Relaxed structures: Ti3Sn

The amount of Pt in Ti3Sn was varied, by putting it in place of one Sn atom in cells of 36 and 16 atoms. In each cell the atoms and the lattice relaxed.

Ti3Sn (Pm-3m), relaxed in WC (Quantum ESPRESSO):
{"group": "Pm-3m", "cell": {"a": 4.115}, "sites": [["Sn", "1a", 0, 0, 0], ["Ti", "3c", 0, 0.5, 0.5]]}

Ti3Sn (Pm-3m), relaxed in LAK (VASP):
{"group": "Pm-3m", "cell": {"a": 4.214}, "sites": [["Sn", "1a", 0, 0, 0], ["Ti", "3c", 0, 0.5, 0.5]]}

Pt substituting for Sn in Ti3Sn (Pm-3m), 11.1% Pt, relaxed in r2SCAN (our DFT code):
{"group": "R-3", "cell": {"a": 10.129, "c": 21.472}, "sites": [["Pt", "3a", 0, 0, 0], ["Sn", "6c", 0, 0, 0.3327], ["Sn", "18f", 0.0007, 0.3323, 0.2218], ["Ti", "9e", 0, 0.5, 0], ["Ti", "18f", 0.0016, 0.1642, 0.1087], ["Ti", "18f", 0.0018, 0.1682, 0.7786], ["Ti", "18f", 0.0035, 0.8344, 0.5564], ["Ti", "18f", 0.0039, 0.5033, 0.6662]]}

Pt substituting for Sn in Ti3Sn (Pm-3m), 11.1% Pt, relaxed in PBEsol (our DFT code):
{"group": "R-3", "cell": {"a": 10.03, "c": 21.263}, "sites": [["Pt", "3a", 0, 0, 0], ["Sn", "6c", 0, 0, 0.3327], ["Sn", "18f", 0.0005, 0.3322, 0.2219], ["Ti", "9e", 0, 0.5, 0], ["Ti", "18f", 0.0016, 0.1643, 0.1087], ["Ti", "18f", 0.0017, 0.1681, 0.7787], ["Ti", "18f", 0.0034, 0.8345, 0.5563], ["Ti", "18f", 0.0039, 0.5033, 0.6662]]}

Pt substituting for Sn in Ti3Sn (Pm-3m), 11.1% Pt, relaxed in HSE06 (our DFT code):
{"group": "R-3", "cell": {"a": 10.111, "c": 21.437}, "sites": [["Pt", "3a", 0, 0, 0], ["Sn", "6c", 0, 0, 0.3327], ["Sn", "18f", 0.0008, 0.3325, 0.2217], ["Ti", "9e", 0, 0.5, 0], ["Ti", "18f", 0.0016, 0.1647, 0.1089], ["Ti", "18f", 0.0019, 0.1684, 0.7785], ["Ti", "18f", 0.0033, 0.5027, 0.6661], ["Ti", "18f", 0.0034, 0.834, 0.5566]]}

Pt substituting for Sn in Ti3Sn (Pm-3m), 25% Pt, relaxed in r2SCAN (our DFT code):
{"group": "Im-3m", "cell": {"a": 8.223}, "sites": [["Pt", "2a", 0, 0, 0], ["Sn", "6b", 0, 0, 0.5], ["Ti", "24h", 0, 0.2472, 0.2472]]}

Pt substituting for Sn in Ti3Sn (Pm-3m), 25% Pt, relaxed in PBEsol (our DFT code):
{"group": "Im-3m", "cell": {"a": 8.142}, "sites": [["Pt", "2a", 0, 0, 0], ["Sn", "6b", 0, 0, 0.5], ["Ti", "24h", 0, 0.2471, 0.2471]]}

Pt substituting for Sn in Ti3Sn (Pm-3m), 25% Pt, relaxed in WC (Quantum ESPRESSO):
{"group": "Im-3m", "cell": {"a": 8.149}, "sites": [["Pt", "2a", 0, 0, 0], ["Sn", "6b", 0, 0, 0.5], ["Ti", "24h", 0, 0.2471, 0.2471]]}

Pt substituting for Sn in Ti3Sn (Pm-3m), 25% Pt, relaxed in LAK (VASP):
{"group": "Im-3m", "cell": {"a": 8.341}, "sites": [["Pt", "2a", 0, 0, 0], ["Sn", "6b", 0, 0, 0.5], ["Ti", "24h", 0, 0.2467, 0.2467]]}

Pt substituting for Sn in Ti3Sn (Pm-3m), 25% Pt, relaxed in HSE06 (our DFT code):
{"group": "Im-3m", "cell": {"a": 8.208}, "sites": [["Pt", "2a", 0, 0, 0], ["Sn", "6b", 0, 0, 0.5], ["Ti", "24h", 0, 0.248, 0.248]]}
